Relaxed structures: GaSb

Biaxial strain was applied to GaSb in the (110) plane. Positive strain is tensile. The atoms and the rest of the lattice relaxed, so that the only stress is the imposed one.

GaSb (F-43m), -1% biaxial strain in the (110) plane, relaxed in PBEsol (Quantum ESPRESSO):
{"group": "Imm2", "cell": {"a": 4.278, "b": 4.347, "c": 6.05}, "sites": [["Ga", "2a", 0, 0, 0.0012], ["Sb", "2b", 0, 0.5, 0.2488]]}

GaSb (F-43m), +1% biaxial strain in the (110) plane, relaxed in PBEsol (Quantum ESPRESSO):
{"group": "Imm2", "cell": {"a": 4.296, "b": 4.364, "c": 6.172}, "sites": [["Ga", "2a", 0, 0, 0.0012], ["Sb", "2b", 0, 0.5, 0.2488]]}

GaSb (F-43m), +2% biaxial strain in the (110) plane, relaxed in PBEsol (Quantum ESPRESSO):
{"group": "Imm2", "cell": {"a": 4.275, "b": 4.408, "c": 6.233}, "sites": [["Ga", "2a", 0, 0, 0.0021], ["Sb", "2b", 0, 0.5, 0.2479]]}

GaSb (F-43m), +2% biaxial strain in the (110) plane, other dimensions held, relaxed in PBEsol (Quantum ESPRESSO):
{"group": "Imm2", "cell": {"a": 4.321, "b": 4.408, "c": 6.233}, "sites": [["Ga", "2a", 0, 0, 0.0014], ["Sb", "2b", 0, 0.5, 0.2486]]}
